Relaxed structures: HfZrO4

In HfZrO4 at 4 GPa, every Zr atom was replaced by V or W. Each began in the structure of HfZrO4, and the atoms and the lattice relaxed at 4 GPa within its symmetry.

HfZrO4 (Pc), at 4 GPa, relaxed in PBEsol (VASP):
{"group": "Pc", "cell": {"a": 5.051, "b": 5.185, "c": 5.191, "beta": 99.06}, "sites": [["Hf", "2a", 0.7212, 0.2918, 0.2922], ["O", "2a", 0.0775, 0.1047, 0.3253], ["O", "2a", 0.4479, 0.4898, 0.9848], ["O", "2a", 0.5573, 0.009, 0.0175], ["O", "2a", 0.9196, 0.3999, 0.6699], ["Zr", "2a", 0.2766, 0.2084, 0.7104]]}

HfVO4 (Pc), at 4 GPa, spin-polarized, relaxed in PBEsol (VASP):
{"group": "Pc", "cell": {"a": 4.861, "b": 4.815, "c": 5.258, "beta": 96.52}, "sites": [["Hf", "2a", 0.7032, 0.2841, 0.2877], ["O", "2a", 0.0901, 0.041, 0.3638], ["O", "2a", 0.438, 0.4478, 0.9604], ["O", "2a", 0.5761, 0.07, 0.6063], ["O", "2a", 0.9525, 0.4651, 0.6064], ["V", "2a", 0.24, 0.2282, 0.6753]]}

HfWO4 (Pc), at 4 GPa, relaxed in PBEsol (VASP):
{"group": "Pc", "cell": {"a": 4.974, "b": 4.99, "c": 5.258, "beta": 102.45}, "sites": [["Hf", "2a", 0.7117, 0.3035, 0.291], ["O", "2a", 0.0763, 0.0735, 0.3599], ["O", "2a", 0.4236, 0.4988, 0.9834], ["O", "2a", 0.5616, 0.0009, 0.0134], ["O", "2a", 0.9445, 0.4245, 0.6495], ["W", "2a", 0.2824, 0.2034, 0.7028]]}
